Crystal record: Ni4Au5 (I4/mmm)

This crystal was derived from Pd4Au5 (I4/mmm) by replacing Pd by Ni.

Method
The geometry is from PBEsol (VASP, 450 eV cutoff) under symmetry constraints. Single-point runs followed with r2SCAN (VASP) and mBEEF (VASP). Values from the machine-learned potential SevenNet-0 follow a separate relaxation.

Computing times, on virtual CPUs of a shared Intel Xeon server
Method | k-points | One run
PBEsol (VASP) | 8×8×8 | not given
r2SCAN (VASP) | 8×8×8 | not given
mBEEF (VASP) | 8×8×8 | not given
SevenNet-0 | n/a | under 1 s on 1 CPU
PBEsol+DMFT (w2dynamics) | 10×10×10 | 14 min on 8 CPUs
One run is the wall time to compute the 9-atom cell from scratch, at fixed geometry with those k-points, plus any analysis of its bands, orbitals and charges, which differs between methods. DMFT's k-points and times are for primitive cells, which can have fewer atoms, and one run covers its bands and all the iterations of its loop.

mBEEF is a meta-GGA that was fitted to molecules, solids and adsorption together. The density of states is a broadened average over interpolated bands, and can be 20% or more from the value at the Fermi level itself. The spins were started parallel, and another order may lie lower.

Structure
The crystal is tetragonal (I4/mmm). Its primitive cell in POSCAR format:
Ni4Au5
1.0
-4.2236 4.2236 1.7795
4.2236 -4.2236 1.7795
4.2236 4.2236 -1.7795
Ni Au
4 5
Direct
0.3282 0.3282 0.6563
0.6718 0.6718 0.3437
0.3282 0.6718 0
0.6718 0.3282 0
0 0 0
0 0.3213 0.3213
0 0.6787 0.6787
0.3213 0 0.3213
0.6787 0 0.6787

Properties
Property | Method and value
Formation energy (eV/atom) | PBEsol gives 0.092, SevenNet-0 gives 0.106
Spin moment per atom (μB) | PBEsol gives 0.11, r2SCAN gives 0.22, mBEEF gives 0.35
Volume per atom (Å³) | PBEsol gives 14.11, SevenNet-0 gives 14.95
Bulk modulus (GPa) | SevenNet-0 gives 153
Density of states at E_F (states/eV per atom) | PBEsol gives 1.23, r2SCAN gives 1.01, mBEEF gives 0.67

It has no band gap in PBEsol, and the states at the Fermi level are mainly Ni d. Dynamical mean-field theory (PBEsol+DMFT in w2dynamics; U = 8.5 eV and J = 0.93 eV on Ni d) describes the paramagnet at 600 K. Such results depend on U and J. The paramagnet is a Fermi liquid. It has a mass enhancement of 2.8 and no large unscreened d moment.

Stability
At 0 K, SevenNet-0 finds a vibration that is very soft or unstable. In PBEsol it is unstable against its elements.